Relaxed structures: PtNiAl3

Films of PtNiAl3 with (11-20) faces were cut to different thicknesses. Each has the bulk's composition, and bare surfaces. The in-plane lattice was held at the bulk's, and all atoms relaxed.

The (11-20) surface of PtNiAl3 (P3m1), 4.1 Å film, relaxed in r2SCAN (VASP):
10
Lattice="5.0331 0 0 0 7.1288 0 0 0 15.0577" pbc="T T F"
Pt 4.254 1.164 6.503
Al 0.043 3.601 6.469
Al 1.754 1.117 6.601
Ni 0.774 5.967 6.604
Al 3.242 5.974 6.589
Ni 0.774 2.402 8.454
Al 3.242 2.409 8.469
Al 1.754 4.681 8.456
Al 0.043 0.036 8.589
Pt 4.254 4.729 8.555

The (11-20) surface of PtNiAl3 (P3m1), 4.1 Å film, relaxed in PBEsol (VASP):
10
Lattice="5.0295 0 0 0 7.1252 0 0 0 15.0577" pbc="T T F"
Al 0.045 3.598 6.445
Pt 4.259 1.159 6.515
Al 1.757 1.12 6.583
Ni 0.764 5.969 6.612
Al 3.235 5.967 6.575
Ni 0.764 2.406 8.445
Al 3.235 2.405 8.483
Al 1.757 4.683 8.475
Pt 4.259 4.722 8.543
Al 0.045 0.035 8.613

The (11-20) surface of PtNiAl3 (P3m1), 6.2 Å film, relaxed in r2SCAN (VASP):
15
Lattice="5.0331 0 0 0 7.1288 0 0 0 17.1154" pbc="T T F"
Al 1.765 1.118 6.548
Al 0.078 3.585 6.462
Al 3.212 5.983 6.529
Pt 4.27 1.189 6.578
Ni 0.75 5.939 6.608
Al 0.098 0 8.558
Ni 0.792 2.424 8.558
Al 3.214 2.377 8.558
Pt 4.209 4.712 8.558
Al 1.733 4.76 8.558
Pt 4.27 1.189 10.537
Ni 0.75 5.939 10.508
Al 1.765 1.118 10.567
Al 3.212 5.983 10.586
Al 0.078 3.585 10.653

The (11-20) surface of PtNiAl3 (P3m1), 6.2 Å film, relaxed in PBEsol (VASP):
15
Lattice="5.0295 0 0 0 7.1252 0 0 0 17.1154" pbc="T T F"
Al 1.765 1.122 6.536
Al 0.078 3.583 6.451
Al 3.209 5.976 6.526
Pt 4.27 1.187 6.577
Ni 0.745 5.94 6.608
Al 0.1 0.001 8.558
Ni 0.783 2.424 8.558
Al 3.208 2.372 8.558
Pt 4.214 4.707 8.558
Al 1.735 4.756 8.558
Pt 4.27 1.187 10.538
Ni 0.745 5.94 10.508
Al 1.765 1.122 10.579
Al 3.209 5.976 10.59
Al 0.078 3.583 10.665

The (11-20) surface of PtNiAl3 (P3m1), 8.2 Å film, relaxed in r2SCAN (VASP):
20
Lattice="5.0331 0 0 0 7.1288 0 0 0 19.173" pbc="T T F"
Al 1.763 1.108 6.526
Al 0.074 3.583 6.47
Al 3.221 5.983 6.521
Pt 4.276 1.188 6.564
Ni 0.742 5.935 6.605
Al 3.207 2.375 8.521
Al 1.744 4.765 8.533
Al 0.097 0.003 8.565
Ni 0.784 2.403 8.581
Pt 4.223 4.737 8.597
Al 1.744 1.2 10.64
Pt 4.223 1.172 10.576
Al 0.097 3.567 10.608
Ni 0.784 5.968 10.592
Al 3.207 5.94 10.652
Ni 0.742 2.37 12.568
Al 1.763 4.673 12.647
Pt 4.276 4.752 12.609
Al 0.074 0.018 12.703
Al 3.221 2.419 12.652

The (11-20) surface of PtNiAl3 (P3m1), 8.2 Å film, relaxed in PBEsol (VASP):
20
Lattice="5.0295 0 0 0 7.1252 0 0 0 19.173" pbc="T T F"
Al 1.764 1.113 6.516
Al 0.076 3.581 6.457
Al 3.217 5.976 6.516
Pt 4.277 1.186 6.566
Ni 0.737 5.935 6.608
Al 3.202 2.372 8.524
Al 1.746 4.762 8.536
Al 0.097 0.003 8.568
Ni 0.775 2.402 8.578
Pt 4.227 4.733 8.592
Al 1.746 1.2 10.637
Pt 4.227 1.17 10.581
Al 0.097 3.566 10.605
Al 3.202 5.934 10.649
Ni 0.775 5.965 10.595
Ni 0.737 2.373 12.565
Pt 4.277 4.748 12.607
Al 0.076 0.018 12.716
Al 3.217 2.413 12.657
Al 1.764 4.675 12.657
